Relaxed structures: La3Ag4Sn2Ge2

In La3Ag4Sn2Ge2, one Sn atom in 6 was replaced by Al or In. All runs used one cell of 33 atoms, in which the atoms and the lattice relaxed.

La3Ag4Sn2Ge2 (C2/m), relaxed in PBEsol (our DFT code):
{"group": "C2/m", "cell": {"a": 8.488, "b": 15.273, "c": 4.614, "beta": 122.92}, "sites": [["Ag", "8j", 0.1938, 0.1604, 0.6934], ["Ge", "4i", 0.1795, 0.5, 0.1784], ["La", "2a", 0, 0, 0], ["La", "4h", 0, 0.3739, 0.5], ["Sn", "4g", 0, 0.2173, 0]]}

La3Ag4Sn2Ge2 (C2/m), relaxed in SOGGA (VASP):
{"group": "C2/m", "cell": {"a": 8.449, "b": 15.194, "c": 4.597, "beta": 122.96}, "sites": [["Ag", "8j", 0.1939, 0.1608, 0.6935], ["Ge", "4i", 0.1797, 0.5, 0.1788], ["La", "2a", 0, 0, 0], ["La", "4h", 0, 0.374, 0.5], ["Sn", "4g", 0, 0.2172, 0]]}

Al substituting for Sn in La3Ag4Sn2Ge2 (C2/m), 1 in 6, relaxed in PBEsol (our DFT code):
33
Lattice="-4.5918 -7.1252 0 2.2959 3.5626 7.606 -9.1834 7.1251 0" pbc="T T T"
Ge -2.297 -2.289 0.037
La -9.162 0.007 0.003
La -4.592 0 0.016
La -0.021 -0.007 0.003
Ge -6.887 2.289 0.037
La -4.607 -3.619 1.904
La -9.183 3.563 1.92
La -4.577 3.619 1.904
Ag -11.457 1.372 2.441
Ag -6.91 5.753 2.441
Ag -6.756 -1.36 2.471
Ag -2.416 -1.371 2.503
Ag -6.768 1.371 2.503
Ag -2.427 1.36 2.471
Sn -9.145 -0.028 3.301
Al -4.592 0 3.321
Sn -0.039 0.028 3.301
Sn -11.486 3.535 4.297
Sn -6.881 3.59 4.297
Sn -2.296 3.563 4.307
Ag -4.581 -2.099 5.032
Ag -4.602 2.099 5.032
Ag -9.169 2.18 5.148
Ag -9.198 4.945 5.148
Ag -0.009 2.218 5.208
Ag -4.583 4.907 5.208
La -6.894 -0.005 5.695
La -2.289 0.005 5.695
La -6.888 7.125 5.685
Ge -4.606 -1.288 7.585
Ge -4.578 1.288 7.585
Ge -9.179 5.838 7.599
Ge -4.596 8.412 7.599

Al substituting for Sn in La3Ag4Sn2Ge2 (C2/m), 1 in 6, relaxed in SOGGA (VASP):
33
Lattice="-4.5757 -7.0914 0 2.2878 3.5457 7.5659 -9.15 7.0906 0" pbc="T T T"
Ge -2.29 -2.277 0.036
La -9.129 0.006 0.003
La -4.575 0 0.017
La -0.022 -0.007 0.003
Ge -6.86 2.276 0.036
La -4.589 -3.599 1.893
La -9.15 3.545 1.908
La -4.561 3.599 1.893
Ag -11.416 1.365 2.434
Ag -6.884 5.725 2.434
Ag -6.738 -1.356 2.462
Ag -2.4 -1.366 2.494
Ag -6.75 1.365 2.494
Ag -2.412 1.355 2.462
Sn -9.113 -0.028 3.283
Al -4.575 0 3.301
Sn -0.038 0.028 3.283
Sn -11.444 3.519 4.276
Sn -2.287 3.545 4.286
Sn -6.856 3.571 4.276
Ag -4.565 -2.094 5.005
Ag -4.585 2.094 5.005
Ag -9.136 2.168 5.115
Ag -9.164 4.922 5.115
Ag -0.008 2.204 5.174
Ag -4.567 4.887 5.174
La -6.868 -0.005 5.666
La -2.282 0.004 5.666
La -6.862 7.091 5.657
Ge -4.589 -1.284 7.544
Ge -4.561 1.283 7.544
Ge -9.146 5.808 7.558
Ge -4.579 8.373 7.558

Al substituting for Sn in La3Ag4Sn2Ge2 (C2/m), 1 in 6, relaxed in r2SCAN (our DFT code):
33
Lattice="-4.6417 -7.2176 0 2.3208 3.6088 7.7164 -9.2853 7.2189 0" pbc="T T T"
Ge -2.318 -2.332 0.038
La -9.266 0.009 0.004
La -4.642 0 0.016
La -0.019 -0.009 0.004
Ge -6.967 2.333 0.038
La -4.659 -3.667 1.943
La -4.626 3.667 1.943
La -9.285 3.61 1.962
Ag -6.822 -1.37 2.505
Ag -2.453 -1.381 2.531
Ag -11.586 1.387 2.472
Ag -6.832 1.382 2.531
Ag -2.463 1.371 2.505
Ag -6.984 5.833 2.472
Sn -9.243 -0.022 3.34
Sn -0.041 0.023 3.34
Al -4.642 0 3.362
Sn -11.614 3.586 4.367
Sn -6.956 3.634 4.367
Sn -2.321 3.609 4.378
Ag -4.631 -2.119 5.097
Ag -4.654 2.12 5.097
Ag -9.268 2.214 5.231
Ag -9.302 5.005 5.231
Ag -0.009 2.257 5.293
Ag -4.633 4.962 5.293
La -6.971 -0.005 5.766
La -2.314 0.006 5.766
La -6.964 7.219 5.754
Ge -4.656 -1.29 7.698
Ge -4.628 1.291 7.698
Ge -9.28 5.93 7.71
Ge -4.648 8.507 7.71

Al substituting for Sn in La3Ag4Sn2Ge2 (C2/m), 1 in 6, relaxed in HSE06 (our DFT code):
33
Lattice="-4.6378 -7.236 0 2.3189 3.618 7.7111 -9.2766 7.2366 0" pbc="T T T"
Ge -2.319 -2.341 0.034
La -9.258 0.01 0.005
La -4.638 0 0.01
La -0.018 -0.009 0.005
Ge -6.958 2.342 0.034
La -4.652 -3.674 1.936
La -4.624 3.674 1.936
La -9.276 3.619 1.955
Ag -6.829 -1.38 2.512
Ag -2.435 -1.388 2.53
Ag -11.576 1.397 2.485
Ag -6.841 1.389 2.53
Ag -2.447 1.381 2.512
Ag -6.977 5.84 2.485
Sn -9.236 -0.024 3.34
Sn -0.041 0.024 3.34
Al -4.638 0 3.362
Sn -2.329 -3.632 4.363
Sn -6.947 3.632 4.363
Sn -2.319 3.618 4.371
Ag -4.632 -2.131 5.1
Ag -4.644 2.131 5.1
Ag -9.266 2.216 5.215
Ag -9.287 5.021 5.215
Ag -0.007 2.251 5.271
Ag -4.631 4.986 5.271
La -6.967 -0.001 5.77
La -2.309 0.001 5.77
La -6.957 7.237 5.76
Ge -4.654 -1.29 7.695
Ge -4.622 1.29 7.695
Ge -9.27 5.946 7.705
Ge -4.645 8.527 7.705

In substituting for Sn in La3Ag4Sn2Ge2 (C2/m), 1 in 6, relaxed in PBEsol (our DFT code):
33
Lattice="-4.6082 -7.1324 0 2.3041 3.5662 7.6392 -9.2139 7.1309 0" pbc="T T T"
Ge -2.301 -2.291 0.003
La -9.208 0 0.004
La -0.007 -0.001 0.004
Ge -11.517 2.279 0
Ge -6.913 2.29 0.003
Ge -6.912 4.851 0
La -4.608 -3.571 1.922
La -9.214 3.565 1.924
La -4.607 3.57 1.922
Ag -2.315 -1.377 2.449
Ag -6.899 1.376 2.449
Ag -6.897 -1.382 2.454
Ag -11.514 1.381 2.456
Ag -2.318 1.381 2.454
Ag -6.915 5.748 2.456
Sn -9.207 -0.004 3.323
In -4.607 -0.001 3.334
Sn -0.007 0.003 3.323
Sn -2.309 -3.557 4.313
Sn -6.905 3.556 4.313
Sn -2.303 3.566 4.315
Ag -4.61 -2.175 5.175
Ag -9.22 2.186 5.184
Ag -4.605 2.174 5.175
Ag 0.001 2.187 5.191
Ag -9.209 4.944 5.184
Ag -4.608 4.945 5.191
La -6.927 0.004 5.725
La -2.288 -0.005 5.725
La -6.91 7.131 5.716
Ge -4.616 -1.28 7.636
Ge -4.599 1.279 7.636
La -2.303 3.566 7.627

In substituting for Sn in La3Ag4Sn2Ge2 (C2/m), 1 in 6, relaxed in SOGGA (VASP):
33
Lattice="-4.5921 -7.098 0 2.2961 3.549 7.5985 -9.1803 7.0955 0" pbc="T T T"
Ge -2.294 -2.278 0.003
La -9.174 -0.001 0.004
La -0.007 -0.001 0.004
Ge -11.475 2.265 0
Ge -6.888 2.277 0.003
Ge -6.887 4.828 0
La -4.591 -3.554 1.91
La -9.181 3.547 1.912
La -4.591 3.552 1.91
Ag -6.874 -1.377 2.447
Ag -2.306 -1.371 2.442
Ag -11.472 1.374 2.449
Ag -6.876 1.369 2.442
Ag -2.308 1.376 2.447
Ag -6.89 5.719 2.449
Sn -9.175 -0.005 3.304
In -4.591 -0.001 3.314
Sn -0.007 0.003 3.304
Sn -2.301 -3.54 4.292
Sn -6.881 3.538 4.292
Sn -2.295 3.548 4.294
Ag -4.593 -2.166 5.143
Ag -4.588 2.164 5.143
Ag -9.187 2.174 5.15
Ag 0.002 2.175 5.158
Ag -9.175 4.92 5.15
Ag -4.591 4.921 5.158
La -6.901 0.004 5.695
La -2.281 -0.005 5.695
La -6.885 7.096 5.688
Ge -4.598 -1.275 7.595
Ge -4.583 1.274 7.595
La -2.295 3.548 7.587

In substituting for Sn in La3Ag4Sn2Ge2 (C2/m), 1 in 6, relaxed in r2SCAN (our DFT code):
33
Lattice="-4.6583 -7.2252 0 2.3292 3.6126 7.7499 -9.3162 7.2249 0" pbc="T T T"
Ge -2.325 -2.335 0.003
La -9.311 0.002 0.004
La -0.005 -0.003 0.004
Ge -11.642 2.324 0.001
Ge -6.992 2.335 0.003
Ge -6.99 4.901 0.001
La -4.659 -3.62 1.962
La -9.316 3.612 1.967
La -4.658 3.62 1.962
Ag -6.967 -1.393 2.482
Ag -2.346 -1.387 2.474
Ag -11.641 1.396 2.486
Ag -6.97 1.387 2.474
Ag -2.349 1.393 2.482
Ag -6.991 5.828 2.486
Sn -9.305 -0.003 3.363
In -4.658 0 3.379
Sn -0.011 0.003 3.363
Sn -2.337 -3.598 4.383
Sn -6.979 3.598 4.383
Sn -2.329 3.612 4.385
Ag -4.661 -2.2 5.253
Ag -9.321 2.221 5.266
Ag -4.655 2.2 5.253
Ag 0.001 2.224 5.275
Ag -9.311 5.004 5.266
Ag -4.659 5.001 5.275
La -7.006 0.006 5.799
La -2.311 -0.006 5.799
La -6.987 7.225 5.785
Ge -4.668 -1.283 7.749
Ge -4.648 1.282 7.749
La -2.329 3.612 7.735

In substituting for Sn in La3Ag4Sn2Ge2 (C2/m), 1 in 6, relaxed in HSE06 (our DFT code):
33
Lattice="-4.6558 -7.2444 0 2.3279 3.6222 7.7422 -9.31 7.2433 0" pbc="T T T"
Ge -6.994 -4.905 0
Ge -6.972 -2.34 0
Ge -2.325 -2.343 0.002
La -9.306 0.002 0.005
La -0.004 -0.003 0.005
Ge -11.633 2.332 0.001
Ge -6.986 2.343 0.002
Ge -6.987 4.911 0.001
La -4.654 -3.629 1.953
La -9.31 3.621 1.959
La -4.656 3.628 1.953
Ag -6.97 -1.405 2.492
Ag -2.337 -1.396 2.48
Ag -11.634 1.405 2.499
Ag -6.973 1.396 2.48
Ag -2.341 1.405 2.492
Ag -6.987 5.837 2.499
Sn -9.299 -0.004 3.36
In -4.655 0 3.373
Sn -0.012 0.003 3.36
Sn -2.337 -3.602 4.379
Sn -6.974 3.602 4.379
Sn -2.327 3.622 4.38
Ag -4.66 -2.204 5.24
Ag -9.319 2.222 5.247
Ag -4.651 2.203 5.24
Ag -9.302 5.021 5.247
Ag 0.003 2.224 5.254
Ag -4.658 5.02 5.254
La -7.005 0.008 5.801
La -2.305 -0.008 5.801
La -6.982 7.243 5.787
La -2.327 3.622 7.721
